Mg6ZnCdS8 (P-1)

Mg6ZnCdS8 was modelled from Mg3ZnO4 (C2/m; itself made from MgO by substitution) by replacing O by S, then replacing 50% of the Zn by Cd in an ordered pattern.

How was it computed?
r2SCAN: meta-GGA DFT (VASP), gave the structure
HSE06@PBE: hybrid DFT (GPAW), at the r2SCAN geometry
PBEsol: plane-wave DFT (VASP), relaxed for itself

Computing times, on virtual CPUs of a shared Intel Xeon server
Method | k-points | One run
r2SCAN (VASP) | 4×4×4 | not given
r2SCAN (GPAW) | 4×4×4 | 56 min on 8 CPUs
PBEsol (VASP) | 4×4×4 | not given
mBJ (VASP) | 4×4×4 | not given
HSE06@PBE (GPAW) | 2×2×2 | 5.1 min on 4 CPUs
One run is the wall time to compute the 16-atom cell from scratch, at fixed geometry with those k-points, plus any analysis of its bands, orbitals and charges, which differs between methods.

The formation energy's elemental references include the S8 molecule.

Where are the atoms?
The crystal is triclinic (P-1). Its primitive cell in POSCAR format:
Mg6ZnCdS8
1.0
-1.0535 6.0208 1.8445
0.0022 -0.0013 7.3836
6.3896 -0.0009 -3.6899
S Mg Cd Zn
8 6 1 1
Direct
0.255 0.1313 0.3744
0.251 0.6151 0.3729
0.745 0.8687 0.6256
0.749 0.3849 0.6271
0.2555 0.1289 0.8837
0.2465 0.6241 0.8728
0.7445 0.8711 0.1163
0.7535 0.3759 0.1272
0 0 0
0 0.5 0
0.5013 0.7489 0.25
0.5077 0.2496 0.2517
0.4987 0.2511 0.75
0.4923 0.7504 0.7483
0 0 0.5
0 0.5 0.5

What does the calculation predict?
Method | Band gap (eV) | Formation energy (eV/atom) | Volume per atom (Å³) | Harmonic-mean electron mass (m_e)
r2SCAN | 2.21 | −1.418 | 17.76 | 0.350
HSE06@PBE | 2.66 | n/a | n/a | n/a
PBEsol | 1.62 | −1.237 | 17.52 | 0.326

In r2SCAN the gap is nearly direct in this ordered cell; the valence edge is mainly S p; the conduction edge is mainly Zn s and Mg s.

What is known of its stability?
At 0 K, the machine-learned potential MACE-MPA-0 finds no imaginary vibration in a supercell of 32 atoms. Its r2SCAN energy of mixing from Mg3ZnS4 and Mg3CdS4 in the C2/m structure is +4 meV/atom.